Relaxed structures: InYTe2

In InYTe2, a fraction x of the Y atoms was replaced by Sb. Every composition used one cell of 12 atoms with 3 of these sites, and the atoms and the lattice relaxed.

InYTe2 (Cm), relaxed in PBEsol (our DFT code):
{"group": "Cm", "cell": {"a": 7.421, "b": 4.286, "c": 8.526, "beta": 106.87}, "sites": [["In", "2a", 0.1679, 0, 0.5037], ["Te", "2a", 0.0933, 0.5, 0.7802], ["Te", "2a", 0.407, 0, 0.2208], ["Y", "2a", 0.4999, 0.5, 0.9996]]}

InYTe2 (Cm), relaxed in r2SCAN (our DFT code):
{"group": "Cm", "cell": {"a": 7.602, "b": 4.389, "c": 8.659, "beta": 107.02}, "sites": [["In", "2a", 0.1685, 0, 0.5056], ["Te", "2a", 0.0948, 0.5, 0.7846], ["Te", "2a", 0.4049, 0, 0.2145], ["Y", "2a", 0.4999, 0.5, 0.9996]]}

InYTe2 (Cm), relaxed in HSE06 (VASP):
{"group": "Cm", "cell": {"a": 7.595, "b": 4.387, "c": 8.68, "beta": 107.0}, "sites": [["In", "2a", 0.3319, 0.5, 0.495], ["Te", "2a", 0.0953, 0.5, 0.787], ["Te", "2a", 0.4045, 0, 0.2131], ["Y", "2a", 0.0001, 0, 0.0007]]}

InYTe2 (Cm), relaxed in N12-SX (VASP):
{"group": "Cm", "cell": {"a": 7.577, "b": 4.375, "c": 8.712, "beta": 106.87}, "sites": [["In", "2a", 0.1675, 0, 0.5031], ["Te", "2a", 0.0957, 0.5, 0.7873], ["Te", "2a", 0.405, 0, 0.2145], ["Y", "2a", 0.4999, 0.5, 0.9994]]}

In3Y2SbTe6 (Cm), relaxed in r2SCAN (our DFT code):
{"group": "Cm", "cell": {"a": 7.622, "b": 13.199, "c": 8.73, "beta": 106.97}, "sites": [["In", "2a", 0.3277, 0.5, 0.4761], ["In", "4b", 0.3216, 0.165, 0.4678], ["Sb", "2a", 0.4938, 0.5, 0.981], ["Te", "2a", 0.1044, 0.5, 0.7978], ["Te", "2a", 0.4164, 0, 0.2258], ["Te", "4b", 0.0965, 0.1643, 0.7982], ["Te", "4b", 0.4051, 0.3296, 0.2261], ["Y", "4b", 0.0036, 0.3333, 0.0112]]}

In3Y2SbTe6 (Cm), relaxed in HSE06 (VASP):
{"group": "Cm", "cell": {"a": 7.598, "b": 13.158, "c": 8.703, "beta": 107.03}, "sites": [["In", "2a", 0.1708, 0, 0.5199], ["In", "4b", 0.1766, 0.3346, 0.5283], ["Sb", "2a", 0.0058, 0, 0.0169], ["Te", "2a", 0.0862, 0.5, 0.7775], ["Te", "2a", 0.3947, 0, 0.2031], ["Te", "4b", 0.0951, 0.1697, 0.7772], ["Te", "4b", 0.4049, 0.3366, 0.2025], ["Y", "4b", 0.4968, 0.1667, 0.9897]]}

In3Y2SbTe6 (Cm), relaxed in N12-SX (VASP):
{"group": "Cm", "cell": {"a": 7.579, "b": 13.126, "c": 8.775, "beta": 106.84}, "sites": [["In", "2a", 0.3262, 0.5, 0.479], ["In", "4b", 0.3231, 0.1665, 0.4666], ["Sb", "2a", 0.4946, 0.5, 0.9838], ["Te", "2a", 0.1055, 0.5, 0.7996], ["Te", "2a", 0.4128, 0, 0.2229], ["Te", "4b", 0.0962, 0.1636, 0.7999], ["Te", "4b", 0.4056, 0.3314, 0.2231], ["Y", "4b", 0.0034, 0.3332, 0.0113]]}

In3YSb2Te6 (Cm), relaxed in r2SCAN (our DFT code):
{"group": "Cm", "cell": {"a": 7.596, "b": 13.16, "c": 8.723, "beta": 107.0}, "sites": [["In", "2a", 0.0093, 0.5, 0.5379], ["In", "4b", 0.0114, 0.1654, 0.533], ["Sb", "4b", 0.3358, 0.3335, 0.007], ["Te", "2a", 0.2376, 0.5, 0.2], ["Te", "2a", 0.4245, 0.5, 0.7709], ["Te", "4b", 0.2325, 0.1689, 0.2002], ["Te", "4b", 0.4228, 0.1658, 0.7708], ["Y", "2a", 0.3276, 0, 0.9822]]}

In3YSb2Te6 (Cm), relaxed in N12-SX (VASP):
{"group": "Cm", "cell": {"a": 7.537, "b": 13.057, "c": 8.865, "beta": 106.53}, "sites": [["In", "2a", 0.1601, 0, 0.4572], ["In", "4b", 0.1505, 0.3367, 0.4613], ["Sb", "4b", 0.3313, 0.3334, 0.9943], ["Te", "2a", 0.244, 0.5, 0.2257], ["Te", "2a", 0.4324, 0.5, 0.8068], ["Te", "4b", 0.2408, 0.1675, 0.2252], ["Te", "4b", 0.4367, 0.1686, 0.8068], ["Y", "2a", 0.3407, 0, 0.0223]]}

InSbTe2 (Cm), relaxed in PBEsol (our DFT code):
{"group": "Cm", "cell": {"a": 7.429, "b": 4.299, "c": 8.311, "beta": 107.6}, "sites": [["In", "2a", 0.3307, 0.5, 0.4911], ["Sb", "2a", 0.4997, 0.5, 0.0004], ["Te", "2a", 0.0898, 0.5, 0.7728], ["Te", "2a", 0.4117, 0, 0.2315]]}

InSbTe2 (Cm), relaxed in r2SCAN (our DFT code):
{"group": "Cm", "cell": {"a": 7.57, "b": 4.371, "c": 8.602, "beta": 107.13}, "sites": [["In", "2a", 0.3227, 0.5, 0.4684], ["Sb", "2a", 0.4994, 0.5, 0.9996], ["Te", "2a", 0.0981, 0.5, 0.7943], ["Te", "2a", 0.4117, 0, 0.2334]]}

InSbTe2 (Cm), relaxed in HSE06 (VASP):
{"group": "Cm", "cell": {"a": 7.534, "b": 4.347, "c": 8.6, "beta": 106.9}, "sites": [["In", "2a", 0.1774, 0, 0.5291], ["Sb", "2a", 0.4997, 0.5, 0.0003], ["Te", "2a", 0.0906, 0.5, 0.7714], ["Te", "2a", 0.4004, 0, 0.2035]]}

InSbTe2 (Cm), relaxed in N12-SX (VASP):
{"group": "Cm", "cell": {"a": 7.511, "b": 4.331, "c": 8.738, "beta": 106.51}, "sites": [["In", "2a", 0.1802, 0, 0.5358], ["Sb", "2a", 0.4989, 0.5, 0.9986], ["Te", "2a", 0.0911, 0.5, 0.7722], ["Te", "2a", 0.398, 0, 0.1977]]}
